Relaxed structures: AlLuO3

In AlLuO3, every Al atom was replaced by Sc or Y. Each began in the structure of AlLuO3, and the atoms and the lattice relaxed within its symmetry.

ScLuO3 (P3m1), held on the lattice of AlLuO3, relaxed in PBEsol (VASP) (doubtful):
{"group": "P3m1", "cell": {"a": 3.24, "c": 6.273}, "sites": [["Lu", "1c", "2/3", "1/3", 0.2235], ["O", "1a", 0, 0, 0.3613], ["O", "1b", "1/3", "2/3", 0.9978], ["O", "1c", "2/3", "1/3", 0.6625], ["Sc", "1a", 0, 0, 0.7549]]}
